Relaxed structures: InGa3P4

In InGa3P4, every In atom was replaced by Al or Sb. Each began in the structure of InGa3P4, and the atoms and the lattice relaxed within its symmetry.

InGa3P4 (P3m1), relaxed in LDA (CP2K):
{"group": "P3m1", "cell": {"a": 3.88, "c": 12.86}, "sites": [["Ga", "1a", 0, 0, 0.2502], ["Ga", "1c", "2/3", "1/3", 0.0076], ["Ga", "1c", "2/3", "1/3", 0.4924], ["In", "1a", 0, 0, 0.7521], ["P", "1a", 0, 0, 0.4331], ["P", "1a", 0, 0, 0.9482], ["P", "1c", "2/3", "1/3", 0.1905], ["P", "1c", "2/3", "1/3", 0.6739]]}

SbGa3P4 (P3m1), unstable to distortion according to a learned potential, relaxed in HSE06 (our DFT code):
{"group": "P3m1", "cell": {"a": 3.868, "c": 14.097}, "sites": [["Ga", "1a", 0, 0, 0.2515], ["Ga", "1c", "2/3", "1/3", 0.0258], ["Ga", "1c", "2/3", "1/3", 0.4766], ["P", "1a", 0, 0, 0.4253], ["P", "1a", 0, 0, 0.9727], ["P", "1c", "2/3", "1/3", 0.1996], ["P", "1c", "2/3", "1/3", 0.6498], ["Sb", "1a", 0, 0, 0.7467]]}

SbGa3P4 (P3m1), unstable to distortion according to a learned potential, relaxed in LDA (CP2K):
{"group": "P3m1", "cell": {"a": 3.816, "c": 13.902}, "sites": [["Ga", "1a", 0, 0, 0.2519], ["Ga", "1c", "2/3", "1/3", 0.0253], ["Ga", "1c", "2/3", "1/3", 0.4776], ["P", "1a", 0, 0, 0.424], ["P", "1a", 0, 0, 0.9711], ["P", "1c", "2/3", "1/3", 0.1979], ["P", "1c", "2/3", "1/3", 0.6498], ["Sb", "1a", 0, 0, 0.7504]]}
